Monoclinic Pb2H6Zn from first principles

This crystal was built from C2H6Zn (P21/c) by replacing C by Pb.

How was it computed?
Structure relaxed by r2SCAN+rVV10 in our DFT code. Also run on that structure: the hybrid HSE06 (our DFT code).

Computing times, on virtual CPUs of a shared AMD EPYC server
Method | k-points | One run
r2SCAN+rVV10 (our DFT code) | 4×2×2 | 29 s on 1 CPU
r2SCAN+rVV10 (VASP) | 4×2×2 | not given
r2SCAN-L (VASP) | 4×2×2 | not given
r2SCAN (GPAW) | 4×2×2 | not given
HSE06 (our DFT code) | 4×2×2 | 80 s on 1 CPU
One run is the wall time to compute the 18-atom cell from scratch, at fixed geometry with those k-points, plus any analysis of its bands, orbitals and charges, which differs between methods. Semilocal runs correct the energies, forces and stresses of HSE06 (our DFT code) for a coarse k-mesh, and a single run's time leaves them out.

An atom moved by 2.0 Å as the cell relaxed, so its bonds may not be those that it was built with. The cell's proportions changed by 49% as it relaxed. A machine-learned potential finds that this structure, once disturbed, distorts and gains at least 17 meV per atom. Spin-orbit coupling is left out of the properties listed below, though the crystal holds Pb. The HSE06 k-mesh is coarse, which can put its gap about 0.05 eV off.

Where are the atoms?
The crystal is monoclinic (P21/c). Its primitive cell in POSCAR format:
Pb2H6Zn
1.0
4.4548 0 -0.8125
0 7.3402 0
-5.895 0 9.0584
H Pb Zn
12 4 2
Direct
0.801 0.402 0.0705
0.801 0.098 0.5705
0.199 0.598 0.9295
0.199 0.902 0.4295
0.1062 0.2229 0.932
0.1062 0.2771 0.432
0.8938 0.7771 0.068
0.8938 0.7229 0.568
0.5493 0.0679 0.8887
0.5493 0.4321 0.3887
0.4507 0.9321 0.1113
0.4507 0.5679 0.6113
0.284 0.3493 0.8373
0.284 0.1507 0.3373
0.716 0.6507 0.1627
0.716 0.8493 0.6627
0 0.5 0.5
0 0 0

What does the calculation predict?
Method | Band gap (eV) | Formation energy (eV/atom) | Volume per atom (Å³)
r2SCAN+rVV10 | 1.14 | 0.329 | 14.50
HSE06 | 1.47 | n/a | n/a

In r2SCAN+rVV10 the gap is indirect; the valence edge is mainly Pb p, H s and Pb s. Local-orbital optB88-vdW in the program CP2K disagrees on the volume per atom, giving 16.26 Å³.

What is known of its stability?
At 0 K, rVV10 in our DFT code finds it unstable, with imaginary vibration at the zone centre (down to 75i cm⁻¹). In r2SCAN+rVV10 it is unstable against its elements.